Relaxed structures: TiTaSiGe

Biaxial strain was applied to TiTaSiGe in the (100) plane. Positive strain is tensile. Indices refer to the conventional cell of the ordered crystal (Pmmn). The atoms and the rest of the lattice relaxed, so that the only stress is the imposed one.

TiTaSiGe (Pmmn), relaxed in r2SCAN (VASP):
{"group": "Pmmn", "origin": 2, "cell": {"a": 3.601, "b": 4.632, "c": 7.526}, "sites": [["Ge", "2b", 0.25, 0.75, 0.505], ["Si", "2b", 0.25, 0.75, 0.9948], ["Ta", "2a", 0.25, 0.25, 0.7585], ["Ti", "2a", 0.25, 0.25, 0.242]]}

TiTaSiGe (Pmmn), -1.2% biaxial strain in the (100) plane, relaxed in r2SCAN (VASP):
{"group": "Pmmn", "origin": 2, "cell": {"a": 3.641, "b": 4.578, "c": 7.431}, "sites": [["Ge", "2b", 0.25, 0.75, 0.5052], ["Si", "2b", 0.25, 0.75, 0.9947], ["Ta", "2a", 0.25, 0.25, 0.7587], ["Ti", "2a", 0.25, 0.25, 0.2417]]}

TiTaSiGe (Pmmn), -1.2% biaxial strain in the (100) plane, relaxed in PBE (VASP):
{"group": "Pmmn", "origin": 2, "cell": {"a": 3.658, "b": 4.598, "c": 7.481}, "sites": [["Ge", "2b", 0.25, 0.75, 0.5052], ["Si", "2b", 0.25, 0.75, 0.9943], ["Ta", "2a", 0.25, 0.25, 0.7596], ["Ti", "2a", 0.25, 0.25, 0.241]]}

TiTaSiGe (Pmmn), +1.2% biaxial strain in the (100) plane, relaxed in r2SCAN (VASP):
{"group": "Pmmn", "origin": 2, "cell": {"a": 3.565, "b": 4.689, "c": 7.612}, "sites": [["Ge", "2b", 0.25, 0.75, 0.5047], ["Si", "2b", 0.25, 0.75, 0.995], ["Ta", "2a", 0.25, 0.25, 0.7583], ["Ti", "2a", 0.25, 0.25, 0.2423]]}

TiTaSiGe (Pmmn), +1.2% biaxial strain in the (100) plane, relaxed in PBE (VASP):
{"group": "Pmmn", "origin": 2, "cell": {"a": 3.577, "b": 4.71, "c": 7.663}, "sites": [["Ge", "2b", 0.25, 0.75, 0.5049], ["Si", "2b", 0.25, 0.75, 0.9945], ["Ta", "2a", 0.25, 0.25, 0.7594], ["Ti", "2a", 0.25, 0.25, 0.2414]]}

TiTaSiGe (Pmmn), +2.4% biaxial strain in the (100) plane, relaxed in r2SCAN (VASP):
{"group": "Pmmn", "origin": 2, "cell": {"a": 3.527, "b": 4.744, "c": 7.702}, "sites": [["Ge", "2b", 0.25, 0.75, 0.5044], ["Si", "2b", 0.25, 0.75, 0.9953], ["Ta", "2a", 0.25, 0.25, 0.7582], ["Ti", "2a", 0.25, 0.25, 0.2426]]}

TiTaSiGe (Pmmn), +2.4% biaxial strain in the (100) plane, relaxed in PBE (VASP):
{"group": "Pmmn", "origin": 2, "cell": {"a": 3.535, "b": 4.766, "c": 7.753}, "sites": [["Ge", "2b", 0.25, 0.75, 0.5046], ["Si", "2b", 0.25, 0.75, 0.9948], ["Ta", "2a", 0.25, 0.25, 0.7592], ["Ti", "2a", 0.25, 0.25, 0.2418]]}

TiTaSiGe (Pmmn), +2.4% biaxial strain in the (100) plane, other dimensions held, relaxed in r2SCAN (VASP):
{"group": "Pmmn", "origin": 2, "cell": {"a": 3.602, "b": 4.744, "c": 7.702}, "sites": [["Ge", "2b", 0.25, 0.75, 0.5042], ["Si", "2b", 0.25, 0.75, 0.9954], ["Ta", "2a", 0.25, 0.25, 0.7588], ["Ti", "2a", 0.25, 0.25, 0.2419]]}

TiTaSiGe (Pmmn), +2.4% biaxial strain in the (100) plane, other dimensions held, relaxed in PBE (VASP):
{"group": "Pmmn", "origin": 2, "cell": {"a": 3.617, "b": 4.766, "c": 7.753}, "sites": [["Ge", "2b", 0.25, 0.75, 0.5043], ["Si", "2b", 0.25, 0.75, 0.9949], ["Ta", "2a", 0.25, 0.25, 0.76], ["Ti", "2a", 0.25, 0.25, 0.2409]]}
